Relaxed structures: WGeO4

The crystal structure of WGeO4 was changed from Pnna to P2/c or P213. The composition was held, and the atoms and the lattice relaxed within each structure's symmetry.

WGeO4 (Pnna), relaxed in r2SCAN+rVV10 (VASP):
{"group": "Pnna", "cell": {"a": 5.53, "b": 11.33, "c": 4.953}, "sites": [["Ge", "4c", 0.25, 0, 0.1776], ["O", "8e", 0.0969, 0.0992, 0.906], ["O", "8e", 0.1299, 0.7008, 0.001], ["W", "4d", 0.1586, 0.25, 0.75]]}

WGeO4 (P2/c), unstable to distortion according to a learned potential, relaxed in r2SCAN (VASP):
{"group": "P2/c", "cell": {"a": 4.767, "b": 7.078, "c": 4.99, "beta": 95.44}, "sites": [["Ge", "2f", 0.5, 0.2788, 0.25], ["O", "4g", 0.227, 0.0897, 0.0849], ["O", "4g", 0.2378, 0.3065, 0.6157], ["W", "2e", 0, 0.1516, 0.75]]}

WGeO4 (P2/c), unstable to distortion according to a learned potential, relaxed in PBE (VASP):
{"group": "P2/c", "cell": {"a": 4.874, "b": 7.123, "c": 5.026, "beta": 94.81}, "sites": [["Ge", "2f", 0.5, 0.2756, 0.25], ["O", "4g", 0.222, 0.089, 0.0805], ["O", "4g", 0.2356, 0.3087, 0.6161], ["W", "2e", 0, 0.1528, 0.75]]}

WGeO4 (P2/c), unstable to distortion according to a learned potential, relaxed in r2SCAN+rVV10 (VASP):
{"group": "P2/c", "cell": {"a": 4.751, "b": 6.881, "c": 4.965, "beta": 95.34}, "sites": [["Ge", "2f", 0.5, 0.2864, 0.25], ["O", "4g", 0.227, 0.0908, 0.0848], ["O", "4g", 0.2378, 0.3152, 0.6161], ["W", "2e", 0, 0.1555, 0.75]]}

WGeO4 (P213), relaxed in r2SCAN (VASP):
{"group": "P2_13", "cell": {"a": 7.272}, "sites": [["Ge", "4a", 0.179, 0.321, 0.679], ["O", "4a", 0.1991, 0.6991, 0.8009], ["O", "12b", 0.0591, 0.6401, 0.2289], ["W", "4a", 0.1623, 0.1623, 0.1623]]}

WGeO4 (P213), relaxed in PBE (VASP):
{"group": "P2_13", "cell": {"a": 7.651}, "sites": [["Ge", "4a", 0.1972, 0.3028, 0.6972], ["O", "4a", 0.2008, 0.7008, 0.7992], ["O", "12b", 0.0504, 0.6588, 0.239], ["W", "4a", 0.167, 0.167, 0.167]]}

WGeO4 (P213), relaxed in r2SCAN+rVV10 (VASP):
{"group": "P2_13", "cell": {"a": 7.111}, "sites": [["Ge", "4a", 0.1704, 0.3296, 0.6704], ["O", "4a", 0.1957, 0.6957, 0.8043], ["O", "12b", 0.06, 0.6335, 0.2217], ["W", "4a", 0.1625, 0.1625, 0.1625]]}
